Relaxed structures: Y2Si2O7

The crystal structure of Y2Si2O7 was changed from P21/m to C2/m or P21/c. The composition was held, and the atoms and the lattice relaxed within each structure's symmetry.

Y2Si2O7 (P21/m), relaxed in PBE:
{"group": "P2_1/m", "cell": {"a": 5.096, "b": 8.122, "c": 7.406, "beta": 108.82}, "sites": [["O", "2e", 0.0684, 0.25, 0.8139], ["O", "2e", 0.4303, 0.75, 0.6866], ["O", "2e", 0.4944, 0.75, 0.3345], ["O", "4f", 0.1668, 0.0806, 0.4069], ["O", "4f", 0.2852, 0.5843, 0.0336], ["Si", "2e", 0.2158, 0.75, 0.1327], ["Si", "2e", 0.3448, 0.25, 0.4266], ["Y", "4f", 0.2679, 0.0079, 0.7483]]}

Y2Si2O7 (C2/m), relaxed in PBE:
{"group": "C2/m", "cell": {"a": 6.917, "b": 9.065, "c": 4.78, "beta": 101.98}, "sites": [["O", "2c", 0, 0, 0.5], ["O", "4i", 0.1194, 0.5, 0.2865], ["O", "8j", 0.2346, 0.1491, 0.2205], ["Si", "4i", 0.2176, 0, 0.4111], ["Y", "4g", 0, 0.3075, 0]]}

Y2Si2O7 (P21/c), relaxed in PBE:
{"group": "P2_1/c", "cell": {"a": 4.752, "b": 10.906, "c": 5.636, "beta": 96.19}, "sites": [["O", "2d", 0.5, 0, 0.5], ["O", "4e", 0.1246, 0.6828, 0.9603], ["O", "4e", 0.2044, 0.5504, 0.3647], ["O", "4e", 0.3803, 0.2016, 0.2467], ["Si", "4e", 0.3605, 0.6117, 0.1445], ["Y", "4e", 0.1091, 0.1513, 0.9072]]}

Y2Si2O7 (P21/c), relaxed in r2SCAN+rVV10:
{"group": "P2_1/c", "cell": {"a": 4.685, "b": 10.837, "c": 5.577, "beta": 96.05}, "sites": [["O", "2d", 0.5, 0, 0.5], ["O", "4e", 0.121, 0.6822, 0.9598], ["O", "4e", 0.2062, 0.5518, 0.3668], ["O", "4e", 0.383, 0.2026, 0.2489], ["Si", "4e", 0.3589, 0.6121, 0.1434], ["Y", "4e", 0.1138, 0.1503, 0.9071]]}
